ZnPSe (Pmn21)

This crystal was built from CoPSe (Pmn21) by replacing Co by Zn.

Method
We optimised the atoms and lattice with plane-wave r2SCAN in our DFT code, keeping the symmetry. For comparison we relaxed it with PBEsol (our DFT code).

Computing times, on virtual CPUs of a shared AMD EPYC server
Method | k-points | One run
r2SCAN (our DFT code) | 11×9×7 | 1.8 min on 1 CPU
PBEsol (our DFT code) | 11×9×7 | 65 s on 1 CPU
revTPSS (VASP) | 11×9×7 | not given
HSE06 (our DFT code) | 9×7×6 | 95 s on 6 CPUs
One run is the wall time to compute the 6-atom cell from scratch, at fixed geometry with those k-points, plus any analysis of its bands, orbitals and charges, which differs between methods.

The formation energy's elemental references include orthorhombic P. The plasma energy is the unscreened one, from the bands' slopes on the Fermi surface, which was sampled on a fine grid of its own, and not on the k-mesh. It is not the plasmon's energy, which is shifted by transitions between bands. Among metals that have been measured, Drude fits to optical data mostly come within 10% of such values for simple and noble metals. They are up to about 40% lower for transition metals and their compounds, and lower still for strongly correlated ones. The mean over directions is a root mean square. The resistivity is only the part that phonons cause in a perfect, ordered crystal, by the Boltzmann equation with harmonic phonons and no thermal expansion. In tests, half of 74 compounds measured 1.1 to 2 times r2SCAN's value, or 1.2 to 2.1 times PBEsol's, in part from their defects. A quarter measured more, carbides often several times as much, and a few about a third less than was computed. The mean over directions is the inverse of the mean conductivity, and is near a polycrystal's value.

Structure
The crystal is orthorhombic, Pmn21 (No. 31), with a = 3.630 Å, b = 5.197 Å, c = 6.193 Å. Its sites are P 2a (0, 0.082, 0.382); Zn 2a (0, 0.206, 0.001); Se 2a (0, 0.412, 0.603).

Properties
Property | r2SCAN | PBEsol
Formation energy (eV/atom) | −0.161 | −0.113
Volume per atom (Å³) | 19.48 | 18.81
Resistivity from phonons at 300 K (mean over directions), in μΩ cm | 47.1 | 40.8
Drude plasma energy (mean over directions), in eV | 4.71 | 4.89

It has no band gap in r2SCAN, and the states at the Fermi level are mainly P p and Se p. It has none in HSE06 either. VdW-DF2 in the program VASP has no result, as it relaxes the crystal to another structure.

Stability
At 0 K, r2SCAN finds no imaginary vibration in a supercell of 96 atoms.